Relaxed structures: LaH2

In LaH2, every La atom was replaced by Sc or Lu. Each began in the structure of LaH2, and the atoms and the lattice relaxed within its symmetry.

LaH2 (Fm-3m), relaxed in MS2 (VASP):
{"group": "Fm-3m", "cell": {"a": 5.632}, "sites": [["H", "8c", 0.25, 0.25, 0.25], ["La", "4a", 0, 0, 0]]}

ScH2 (Fm-3m), relaxed in MS2 (VASP):
{"group": "Fm-3m", "cell": {"a": 4.763}, "sites": [["H", "8c", 0.25, 0.25, 0.25], ["Sc", "4a", 0, 0, 0]]}

LuH2 (Fm-3m), relaxed in MS2 (VASP):
{"group": "Fm-3m", "cell": {"a": 4.98}, "sites": [["H", "8c", 0.25, 0.25, 0.25], ["Lu", "4a", 0, 0, 0]]}

LuH2 (Fm-3m), held on the lattice of LaH2, relaxed in MS2 (VASP):
{"group": "Fm-3m", "cell": {"a": 5.632}, "sites": [["H", "8c", 0.25, 0.25, 0.25], ["Lu", "4a", 0, 0, 0]]}
